Relaxed structures: Sn3Ge2Pb

Films of Sn3Ge2Pb with (010) faces were cut to different thicknesses. Each has the bulk's composition, and bare surfaces. Indices refer to the conventional cell of the ordered crystal (Imm2). The in-plane lattice was held at the bulk's, and all atoms relaxed.

The (010) surface of Sn3Ge2Pb (Imm2), 6.7 Å film, relaxed in PBEsol (GPAW):
6
Lattice="4.4338 0 0 0 6.3451 0 0 0 17.6795" pbc="T T F"
Ge 0 6.225 6.189
Sn 2.217 1.236 7.01
Sn 2.217 3.384 8.84
Pb 0 5.488 8.84
Sn 2.217 1.236 10.669
Ge 0 6.225 11.491

The (010) surface of Sn3Ge2Pb (Imm2), 13.4 Å film, relaxed in PBEsol (GPAW):
12
Lattice="4.4338 0 0 0 6.3451 0 0 0 24.3723" pbc="T T F"
Ge 0 6.212 6.104
Sn 2.217 1.115 7.023
Pb 0 5.126 8.683
Sn 2.217 3.222 8.89
Ge 0 0.137 11.062
Sn 2.217 1.637 11.238
Sn 0 4.81 13.135
Ge 2.217 3.309 13.31
Sn 0 0.049 15.482
Pb 2.217 1.953 15.69
Sn 0 4.288 17.35
Ge 2.217 3.04 18.268

The (010) surface of Sn3Ge2Pb (Imm2), 20.1 Å film, relaxed in PBEsol (GPAW):
18
Lattice="4.4338 0 0 0 6.3451 0 0 0 31.0652" pbc="T T F"
Ge 0 6.133 6.132
Sn 2.217 1.066 6.994
Pb 0 5.089 8.723
Sn 2.217 3.187 8.835
Ge 0 0.105 11.103
Sn 2.217 1.609 11.184
Ge 2.217 3.285 13.241
Sn 0 4.781 13.177
Sn 0 0.01 15.533
Pb 2.217 1.828 15.533
Ge 2.217 3.285 17.824
Sn 0 4.781 17.888
Sn 2.217 1.609 19.881
Ge 0 0.105 19.962
Sn 2.217 3.187 22.23
Pb 0 5.089 22.342
Sn 2.217 1.066 24.071
Ge 0 6.133 24.934
